Tetragonal LaRhPF from first principles

The starting structure is a calculated one from the Alexandria database (agm005203251).

Structure relaxed by r2SCAN in our DFT code. Also run on that structure: the hybrid HSE06 (our DFT code). Relaxed separately: PBEsol (our DFT code) and the machine-learned potential SevenNet-l3i5.

Computing times, on virtual CPUs of a shared AMD EPYC server
Method | k-points | One run
r2SCAN (our DFT code) | 10×10×4 | 59 s on 1 CPU
r2SCAN (VASP) | 10×10×4 | not given
PBEsol (our DFT code) | 10×10×4 | 39 s on 1 CPU
r2SCAN+SOC (our DFT code) | 10×10×4 | 67 s on 2 CPUs
rMS-RPBEl (VASP) | 10×10×4 | not given
HSE06 (our DFT code) | 10×10×4 | 2.1 min on 8 CPUs
SevenNet-l3i5 | n/a | under 1 s on 1 CPU
PBEsol+DMFT (w2dynamics) | 10×10×4 | not given
One run is the wall time to compute the 8-atom cell from scratch, at fixed geometry with those k-points, plus any analysis of its bands, orbitals and charges, which differs between methods. DMFT's k-points and times are for primitive cells, which can have fewer atoms, and one run covers its bands and all the iterations of its loop.

The formation energy's elemental references include orthorhombic P. HSE06 tends to make a metal's bands too wide and its moments too large, so a GGA is often nearer to measurement. The density of states is a broadened average over interpolated bands, and can be 20% or more from the value at the Fermi level itself.

Property | Method and value
Formation energy (eV/atom) | r2SCAN gives −2.361, PBEsol gives −2.208, SevenNet-l3i5 gives −1.906
Volume per atom (Å³) | r2SCAN gives 16.88, PBEsol gives 16.42, SevenNet-l3i5 gives 17.94
Bulk modulus (GPa) | PBEsol gives 136
Density of states at E_F (states/eV per atom) | r2SCAN gives 0.37, HSE06 gives 0.17, PBEsol gives 0.36
Shear modulus (GPa) | PBEsol gives 75
Debye temperature from elasticity (K) | PBEsol gives 415
Highest phonon at Γ (cm⁻¹) | PBEsol gives 388, SevenNet-l3i5 gives 292

It has no band gap in r2SCAN. It has none in HSE06 either. Dynamical mean-field theory (PBEsol+DMFT in w2dynamics; U = 4.5 eV and J = 0.67 eV on Rh d; a static U of 12 eV on F p and 2 eV on P p; no 4f states) describes the paramagnet at 600 K. Such results depend on U and J, and some true Mott insulators stay metals. The paramagnet is a Fermi liquid. It has a mass enhancement of 1.1 and no large unscreened d moment.

At 0 K, PBEsol finds no imaginary vibration at the zone centre, though SevenNet-l3i5 finds almost no stiffness against one strain.

The crystal is tetragonal (P4/nmm). Its primitive cell in extended XYZ format, in Å:
8
Lattice="3.9239 0 0 0 3.9239 0 0 0 8.7693" pbc="T T T"
F 0 0 4.385
F 1.962 1.962 4.385
P 1.962 0 7.417
P 0 1.962 1.352
Rh 0 0 0
Rh 1.962 1.962 0
La 1.962 0 2.724
La 0 1.962 6.045